Relaxed structures: MgCNi3

In MgCNi3, every Mg atom was replaced by Zn or Cd. Each began in the structure of MgCNi3, and the atoms and the lattice relaxed within its symmetry.

MgCNi3 (Pm-3m), relaxed in AM05 (VASP):
{"group": "Pm-3m", "cell": {"a": 3.771}, "sites": [["C", "1b", 0.5, 0.5, 0.5], ["Mg", "1a", 0, 0, 0], ["Ni", "3c", 0, 0.5, 0.5]]}

MgCNi3 (Pm-3m), relaxed in PBE (SIESTA):
{"group": "Pm-3m", "cell": {"a": 3.827}, "sites": [["C", "1b", 0.5, 0.5, 0.5], ["Mg", "1a", 0, 0, 0], ["Ni", "3c", 0, 0.5, 0.5]]}

ZnCNi3 (Pm-3m), relaxed in AM05 (VASP):
{"group": "Pm-3m", "cell": {"a": 3.718}, "sites": [["C", "1b", 0.5, 0.5, 0.5], ["Ni", "3c", 0, 0.5, 0.5], ["Zn", "1a", 0, 0, 0]]}

CdCNi3 (Pm-3m), relaxed in AM05 (VASP):
{"group": "Pm-3m", "cell": {"a": 3.807}, "sites": [["C", "1b", 0.5, 0.5, 0.5], ["Cd", "1a", 0, 0, 0], ["Ni", "3c", 0, 0.5, 0.5]]}

CdCNi3 (Pm-3m), held on the lattice of MgCNi3, spin-polarized, relaxed in PBEsol (our DFT code):
{"group": "Pm-3m", "cell": {"a": 3.772}, "sites": [["C", "1b", 0.5, 0.5, 0.5], ["Cd", "1a", 0, 0, 0], ["Ni", "3c", 0, 0.5, 0.5]]}

CdCNi3 (Pm-3m), held on the lattice of MgCNi3, spin-polarized, relaxed in AM05 (VASP):
{"group": "Pm-3m", "cell": {"a": 3.771}, "sites": [["C", "1b", 0.5, 0.5, 0.5], ["Cd", "1a", 0, 0, 0], ["Ni", "3c", 0, 0.5, 0.5]]}

CdCNi3 (Pm-3m), held on the lattice of MgCNi3, spin-polarized, relaxed in PBE (SIESTA):
{"group": "Pm-3m", "cell": {"a": 3.828}, "sites": [["C", "1b", 0.5, 0.5, 0.5], ["Cd", "1a", 0, 0, 0], ["Ni", "3c", 0, 0.5, 0.5]]}
